Computed properties of BaCd2PSb (P3m1)

This crystal was modelled from SrCd2PSb (P3m1; itself made from SrCd2P2 by substitution) by replacing Sr by Ba.

Structure relaxed by PBEsol in the program VASP. Relaxed separately: the machine-learned potential MACE-MPA-0.

Computing times, on virtual CPUs of a shared server
Method | k-points | One run
PBEsol (VASP) | 10×10×5 | 2.4 min on 1 CPU
MACE-MPA-0 | n/a | under 1 s on 1 CPU
One run is the wall time to compute the 5-atom cell from scratch, at fixed geometry with those k-points, plus any analysis of its bands, orbitals and charges, which differs between methods.

The density of states is a broadened average over interpolated bands, and can be 20% or more from the value at the Fermi level itself. The formation energy's elemental references include orthorhombic P.

{"space_group": "P3m1 (No. 156)", "abc_angstrom": [4.583, 4.583, 7.771], "angles": [90, 90, 120], "sites": [["P", "1a", 0, 0, 0.7356], ["Ba", "1c", 0.6667, 0.3333, 0.9779], ["Cd", "1a", 0, 0, 0.3855], ["Cd", "1b", 0.3333, 0.6667, 0.6397], ["Sb", "1b", 0.3333, 0.6667, 0.2614]]}

Property | Method and value
Formation energy (eV/atom) | PBEsol gives −0.528, MACE-MPA-0 gives −0.542
Volume per atom (Å³) | PBEsol gives 28.27, MACE-MPA-0 gives 29.72
Bulk modulus (GPa) | MACE-MPA-0 gives 44
Density of states at E_F (states/eV per atom) | PBEsol gives 0.04

It has no band gap in PBEsol.

At 0 K, MACE-MPA-0 finds no imaginary vibration in a supercell of 40 atoms.